Relaxed structures: Sc2CrSbO8

In Sc2CrSbO8, one Sc atom in 8 was replaced by Ca or Hf. All runs used one cell of 48 atoms, in which the atoms and the lattice relaxed.

Sc2CrSbO8 (Cmmm), spin-polarized, relaxed in r2SCAN:
{"group": "Cmmm", "cell": {"a": 6.513, "b": 6.726, "c": 6.156}, "sites": [["Cr", "2b", 0, 0.5, 0], ["O", "4g", 0.227, 0, 0], ["O", "4h", 0.2017, 0, 0.5], ["O", "8n", 0, 0.3142, 0.2419], ["Sb", "2c", 0, 0.5, 0.5], ["Sc", "4k", 0, 0, 0.2483]]}

Sc2CrSbO8 (Cmmm), spin-polarized, relaxed in PBEsol:
{"group": "Cmmm", "cell": {"a": 6.505, "b": 6.713, "c": 6.146}, "sites": [["Cr", "2b", 0, 0.5, 0], ["O", "4g", 0.2256, 0, 0], ["O", "4h", 0.1999, 0, 0.5], ["O", "8n", 0, 0.314, 0.2392], ["Sb", "2c", 0, 0.5, 0.5], ["Sc", "4k", 0, 0, 0.247]]}

Sc2CrSbO8 (Cmmm), spin-polarized, relaxed in r2SCAN+rVV10:
{"group": "Cmmm", "cell": {"a": 6.498, "b": 6.703, "c": 6.148}, "sites": [["Cr", "2b", 0, 0.5, 0], ["O", "4g", 0.2268, 0, 0], ["O", "4h", 0.2017, 0, 0.5], ["O", "8n", 0, 0.3139, 0.2417], ["Sb", "2c", 0, 0.5, 0.5], ["Sc", "4k", 0, 0, 0.2481]]}

Ca substituting for Sc in Sc2CrSbO8 (Cmmm), 1 in 8, spin-polarized, relaxed in r2SCAN:
{"group": "Fmm2", "cell": {"a": 13.071, "b": 13.566, "c": 12.387}, "sites": [["Ca", "4a", 0, 0, 0.1178], ["Cr", "8c", 0, 0.2471, 0.5095], ["Cr", "8d", 0.2496, 0, 0.5071], ["O", "8c", 0, 0.1545, 0.8812], ["O", "8c", 0, 0.1552, 0.6221], ["O", "8c", 0, 0.1571, 0.3783], ["O", "8c", 0, 0.1668, 0.1224], ["O", "8d", 0.1013, 0, 0.7463], ["O", "8d", 0.104, 0, 0.2547], ["O", "8d", 0.1133, 0, 0.4982], ["O", "8d", 0.1219, 0, 0.9858], ["O", "16e", 0.1364, 0.2483, 0.4987], ["O", "16e", 0.149, 0.2469, 0.748], ["O", "16e", 0.2481, 0.0955, 0.3781], ["O", "16e", 0.2487, 0.0916, 0.122], ["Sb", "8c", 0, 0.2471, 0.757], ["Sb", "8d", 0.2498, 0, 0.2558], ["Sc", "4a", 0, 0, 0.3728], ["Sc", "4a", 0, 0, 0.6201], ["Sc", "4a", 0, 0, 0.8701], ["Sc", "8b", 0.25, 0.25, 0.1231], ["Sc", "8b", 0.25, 0.25, 0.3746]]}

Ca substituting for Sc in Sc2CrSbO8 (Cmmm), 1 in 8, spin-polarized, relaxed in PBEsol:
{"group": "Fmm2", "cell": {"a": 13.042, "b": 13.538, "c": 12.364}, "sites": [["Ca", "4a", 0, 0, 0.1172], ["Cr", "8c", 0, 0.2471, 0.5083], ["Cr", "8d", 0.2497, 0, 0.509], ["O", "8c", 0, 0.1544, 0.8828], ["O", "8c", 0, 0.155, 0.6198], ["O", "8c", 0, 0.1573, 0.3801], ["O", "8c", 0, 0.1666, 0.1205], ["O", "8d", 0.1005, 0, 0.7458], ["O", "8d", 0.103, 0, 0.2544], ["O", "8d", 0.113, 0, 0.4983], ["O", "8d", 0.1217, 0, 0.9845], ["O", "16e", 0.1374, 0.2486, 0.4988], ["O", "16e", 0.1499, 0.2465, 0.7474], ["O", "16e", 0.2473, 0.0961, 0.3804], ["O", "16e", 0.2482, 0.0913, 0.1207], ["Sb", "8c", 0, 0.247, 0.7567], ["Sb", "8d", 0.2497, 0, 0.258], ["Sc", "4a", 0, 0, 0.3733], ["Sc", "4a", 0, 0, 0.6193], ["Sc", "4a", 0, 0, 0.8703], ["Sc", "8b", 0.25, 0.25, 0.122], ["Sc", "8b", 0.25, 0.25, 0.375]]}

Ca substituting for Sc in Sc2CrSbO8 (Cmmm), 1 in 8, spin-polarized, relaxed in r2SCAN+rVV10:
{"group": "Fmm2", "cell": {"a": 13.045, "b": 13.517, "c": 12.363}, "sites": [["Ca", "4a", 0, 0, 0.1177], ["Cr", "8c", 0, 0.2473, 0.509], ["Cr", "8d", 0.2496, 0, 0.5069], ["O", "8c", 0, 0.1545, 0.8816], ["O", "8c", 0, 0.155, 0.622], ["O", "8c", 0, 0.157, 0.3785], ["O", "8c", 0, 0.1664, 0.1224], ["O", "8d", 0.1013, 0, 0.7463], ["O", "8d", 0.104, 0, 0.2546], ["O", "8d", 0.1132, 0, 0.4982], ["O", "8d", 0.1216, 0, 0.9857], ["O", "16e", 0.1366, 0.2484, 0.4987], ["O", "16e", 0.149, 0.2467, 0.7481], ["O", "16e", 0.2481, 0.0956, 0.3784], ["O", "16e", 0.2486, 0.0918, 0.1219], ["Sb", "8c", 0, 0.2472, 0.7566], ["Sb", "8d", 0.2499, 0, 0.2557], ["Sc", "4a", 0, 0, 0.3729], ["Sc", "4a", 0, 0, 0.62], ["Sc", "4a", 0, 0, 0.8703], ["Sc", "8b", 0.25, 0.25, 0.123], ["Sc", "8b", 0.25, 0.25, 0.3747]]}

Hf substituting for Sc in Sc2CrSbO8 (Cmmm), 1 in 8, spin-polarized, relaxed in r2SCAN:
{"group": "Fmm2", "cell": {"a": 13.043, "b": 13.463, "c": 12.354}, "sites": [["Cr", "8c", 0, 0.2482, 0.4921], ["Cr", "8d", 0.247, 0, 0.5013], ["Hf", "4a", 0, 0, 0.1211], ["O", "8c", 0, 0.155, 0.1231], ["O", "8c", 0, 0.1563, 0.6194], ["O", "8c", 0, 0.158, 0.3777], ["O", "8c", 0, 0.1588, 0.8767], ["O", "8d", 0.1008, 0, 0.2511], ["O", "8d", 0.1008, 0, 0.7506], ["O", "8d", 0.1079, 0, 0.0015], ["O", "8d", 0.1108, 0, 0.5002], ["O", "16e", 0.1358, 0.2494, 0.0014], ["O", "16e", 0.149, 0.2498, 0.2507], ["O", "16e", 0.2497, 0.0927, 0.1223], ["O", "16e", 0.2498, 0.093, 0.8797], ["Sb", "8c", 0, 0.2486, 0.7452], ["Sb", "8d", 0.249, 0, 0.7513], ["Sc", "4a", 0, 0, 0.3782], ["Sc", "4a", 0, 0, 0.6251], ["Sc", "4a", 0, 0, 0.8761], ["Sc", "8b", 0.25, 0.25, 0.1251], ["Sc", "8b", 0.25, 0.25, 0.3762]]}

Hf substituting for Sc in Sc2CrSbO8 (Cmmm), 1 in 8, spin-polarized, relaxed in PBEsol:
{"group": "Fmm2", "cell": {"a": 13.033, "b": 13.433, "c": 12.325}, "sites": [["Cr", "8c", 0, 0.2482, 0.4948], ["Cr", "8d", 0.2465, 0, 0.5008], ["Hf", "4a", 0, 0, 0.1202], ["O", "8c", 0, 0.1554, 0.1219], ["O", "8c", 0, 0.1563, 0.6185], ["O", "8c", 0, 0.1572, 0.3794], ["O", "8c", 0, 0.1581, 0.8785], ["O", "8d", 0.0999, 0, 0.75], ["O", "8d", 0.1, 0, 0.2508], ["O", "8d", 0.108, 0, 0.0013], ["O", "8d", 0.1108, 0, 0.5001], ["O", "16e", 0.1372, 0.2494, 0.0009], ["O", "16e", 0.15, 0.2498, 0.2505], ["O", "16e", 0.2497, 0.0928, 0.8812], ["O", "16e", 0.2497, 0.0926, 0.1202], ["Sb", "8c", 0, 0.2486, 0.7471], ["Sb", "8d", 0.249, 0, 0.7509], ["Sc", "4a", 0, 0, 0.3781], ["Sc", "4a", 0, 0, 0.6246], ["Sc", "4a", 0, 0, 0.8762], ["Sc", "8b", 0.25, 0.25, 0.1239], ["Sc", "8b", 0.25, 0.25, 0.3769]]}

Hf substituting for Sc in Sc2CrSbO8 (Cmmm), 1 in 8, spin-polarized, relaxed in r2SCAN+rVV10:
{"group": "Fmm2", "cell": {"a": 13.013, "b": 13.416, "c": 12.336}, "sites": [["Cr", "8c", 0, 0.2483, 0.4927], ["Cr", "8d", 0.2471, 0, 0.5013], ["Hf", "4a", 0, 0, 0.121], ["O", "8c", 0, 0.1551, 0.1228], ["O", "8c", 0, 0.1562, 0.6193], ["O", "8c", 0, 0.1578, 0.3777], ["O", "8c", 0, 0.1585, 0.877], ["O", "8d", 0.1007, 0, 0.2509], ["O", "8d", 0.1008, 0, 0.7504], ["O", "8d", 0.108, 0, 0.0014], ["O", "8d", 0.1108, 0, 0.5002], ["O", "16e", 0.136, 0.2494, 0.0013], ["O", "16e", 0.149, 0.2498, 0.2507], ["O", "16e", 0.2496, 0.0929, 0.1222], ["O", "16e", 0.2499, 0.0932, 0.8798], ["Sb", "8c", 0, 0.2485, 0.7456], ["Sb", "8d", 0.2491, 0, 0.7513], ["Sc", "4a", 0, 0, 0.3783], ["Sc", "4a", 0, 0, 0.6249], ["Sc", "4a", 0, 0, 0.876], ["Sc", "8b", 0.25, 0.25, 0.1249], ["Sc", "8b", 0.25, 0.25, 0.3763]]}
